Relaxed structures: NiSi2

Films of NiSi2 with (110) faces were cut to different thicknesses. Each has the bulk's composition, and bare surfaces. The in-plane lattice was held at the bulk's, and all atoms relaxed.

The (110) surface of NiSi2 (Fm-3m), 9.6 Å film, relaxed in PBE (GPAW):
15
Lattice="3.8541 0 0 0 5.4505 0 0 0 20.6975" pbc="T T F"
Si 0 1.267 6.453
Si 0 4.184 6.453
Ni 1.927 2.725 6.551
Si 1.927 1.356 8.381
Si 1.927 4.095 8.381
Ni 0 0 8.492
Si 0 1.371 10.349
Ni 1.927 2.725 10.349
Si 0 4.079 10.349
Ni 0 0 12.205
Si 1.927 1.356 12.316
Si 1.927 4.095 12.316
Ni 1.927 2.725 14.146
Si 0 1.267 14.245
Si 0 4.184 14.245

The (110) surface of NiSi2 (Fm-3m), 11.5 Å film, relaxed in PBE (GPAW):
18
Lattice="3.8541 0 0 0 5.4505 0 0 0 22.6219" pbc="T T F"
Si 0 1.27 6.478
Ni 1.927 2.725 6.518
Si 0 4.18 6.478
Si 1.927 1.364 8.349
Si 1.927 4.086 8.349
Ni 0 0 8.541
Ni 1.927 2.725 10.293
Si 0 1.369 10.385
Si 0 4.082 10.385
Si 1.927 1.356 12.237
Si 1.927 4.094 12.237
Ni 0 0 12.329
Ni 1.927 2.725 14.081
Si 0 1.361 14.273
Si 0 4.09 14.273
Ni 0 0 16.104
Si 1.927 1.455 16.144
Si 1.927 3.995 16.144
